Relaxed structures: SnGe2O6

In SnGe2O6, one Sn atom in 4 was replaced by Ga, Sb or Bi. All runs used one cell of 36 atoms, in which the atoms and the lattice relaxed.

Ga substituting for Sn in SnGe2O6 (C2/c), 1 in 4, spin-polarized, relaxed in r2SCAN:
{"group": "C2", "cell": {"a": 12.255, "b": 8.971, "c": 10.039, "beta": 120.74}, "sites": [["Ga", "2a", 0, 0.4695, 0], ["Ge", "4c", 0.0042, 0.7874, 0.8026], ["Ge", "4c", 0.0048, 0.2875, 0.7056], ["Ge", "4c", 0.2468, 0.4677, 0.9549], ["Ge", "4c", 0.2483, 0.4557, 0.5527], ["O", "4c", 0.0039, 0.602, 0.1529], ["O", "4c", 0.022, 0.102, 0.6739], ["O", "4c", 0.0525, 0.3063, 0.1643], ["O", "4c", 0.0592, 0.8029, 0.6692], ["O", "4c", 0.1015, 0.3711, 0.4703], ["O", "4c", 0.1025, 0.89, 0.9677], ["O", "4c", 0.1483, 0.8581, 0.2796], ["O", "4c", 0.149, 0.3793, 0.7795], ["O", "4c", 0.1871, 0.4503, 0.0824], ["O", "4c", 0.1935, 0.9439, 0.5783], ["O", "4c", 0.2375, 0.6406, 0.5896], ["O", "4c", 0.2393, 0.1545, 0.0772], ["Sn", "2b", 0, 0.9755, 0.5], ["Sn", "4c", 0.2444, 0.2781, 0.2459]]}

Ga substituting for Sn in SnGe2O6 (C2/c), 1 in 4, spin-polarized, relaxed in PBEsol:
{"group": "C2", "cell": {"a": 12.309, "b": 8.948, "c": 10.1, "beta": 121.05}, "sites": [["Ga", "2b", 0, 0.7234, 0.5], ["Ge", "4c", 0.0032, 0.5379, 0.2056], ["Ge", "4c", 0.0066, 0.036, 0.3033], ["Ge", "4c", 0.2447, 0.718, 0.4554], ["Ge", "4c", 0.2495, 0.205, 0.9467], ["O", "4c", 0.0006, 0.8493, 0.6533], ["O", "4c", 0.0206, 0.3503, 0.175], ["O", "4c", 0.0519, 0.5554, 0.6625], ["O", "4c", 0.0591, 0.0513, 0.1675], ["O", "4c", 0.1013, 0.6231, 0.9718], ["O", "4c", 0.1022, 0.1438, 0.4676], ["O", "4c", 0.1477, 0.1055, 0.7783], ["O", "4c", 0.1496, 0.6271, 0.2791], ["O", "4c", 0.1875, 0.7017, 0.5849], ["O", "4c", 0.1937, 0.1948, 0.0796], ["O", "4c", 0.2399, 0.8923, 0.0886], ["O", "4c", 0.2408, 0.4068, 0.5758], ["Sn", "2a", 0, 0.2263, 0], ["Sn", "4c", 0.2442, 0.5269, 0.7457]]}

Sb substituting for Sn in SnGe2O6 (C2/c), 1 in 4, relaxed in r2SCAN:
{"group": "C2", "cell": {"a": 12.293, "b": 9.118, "c": 10.024, "beta": 120.6}, "sites": [["Ge", "4c", 0.003, 0.5365, 0.1997], ["Ge", "4c", 0.0053, 0.0414, 0.703], ["Ge", "4c", 0.2451, 0.2109, 0.5491], ["Ge", "4c", 0.2452, 0.7128, 0.0473], ["O", "4c", 0.0254, 0.3543, 0.1743], ["O", "4c", 0.0286, 0.8577, 0.6773], ["O", "4c", 0.0557, 0.056, 0.1689], ["O", "4c", 0.0597, 0.5544, 0.6736], ["O", "4c", 0.1066, 0.1104, 0.477], ["O", "4c", 0.1073, 0.6118, 0.9777], ["O", "4c", 0.1419, 0.6362, 0.2748], ["O", "4c", 0.1433, 0.1417, 0.773], ["O", "4c", 0.1929, 0.1936, 0.0796], ["O", "4c", 0.1961, 0.694, 0.5824], ["O", "4c", 0.2218, 0.895, 0.0715], ["O", "4c", 0.2259, 0.3933, 0.5775], ["Sb", "2b", 0, 0.7307, 0.5], ["Sn", "2a", 0, 0.227, 0], ["Sn", "4c", 0.2481, 0.0211, 0.2475]]}

Sb substituting for Sn in SnGe2O6 (C2/c), 1 in 4, relaxed in PBEsol:
{"group": "C2", "cell": {"a": 12.332, "b": 9.108, "c": 10.05, "beta": 120.75}, "sites": [["Ge", "4c", 0.0027, 0.287, 0.6999], ["Ge", "4c", 0.0045, 0.7915, 0.2028], ["Ge", "4c", 0.2458, 0.9607, 0.0493], ["Ge", "4c", 0.2459, 0.4622, 0.5474], ["O", "4c", 0.0268, 0.1031, 0.6777], ["O", "4c", 0.0297, 0.6063, 0.1796], ["O", "4c", 0.0554, 0.805, 0.6678], ["O", "4c", 0.0587, 0.3046, 0.1714], ["O", "4c", 0.1081, 0.8573, 0.9799], ["O", "4c", 0.1086, 0.3589, 0.4804], ["O", "4c", 0.1406, 0.39, 0.7712], ["O", "4c", 0.1421, 0.8942, 0.27], ["O", "4c", 0.1932, 0.9444, 0.581], ["O", "4c", 0.1953, 0.4444, 0.0826], ["O", "4c", 0.2213, 0.6462, 0.5688], ["O", "4c", 0.2242, 0.1449, 0.0739], ["Sb", "2a", 0, 0.4811, 0], ["Sn", "2b", 0, 0.9785, 0.5], ["Sn", "4c", 0.2481, 0.7694, 0.7475]]}
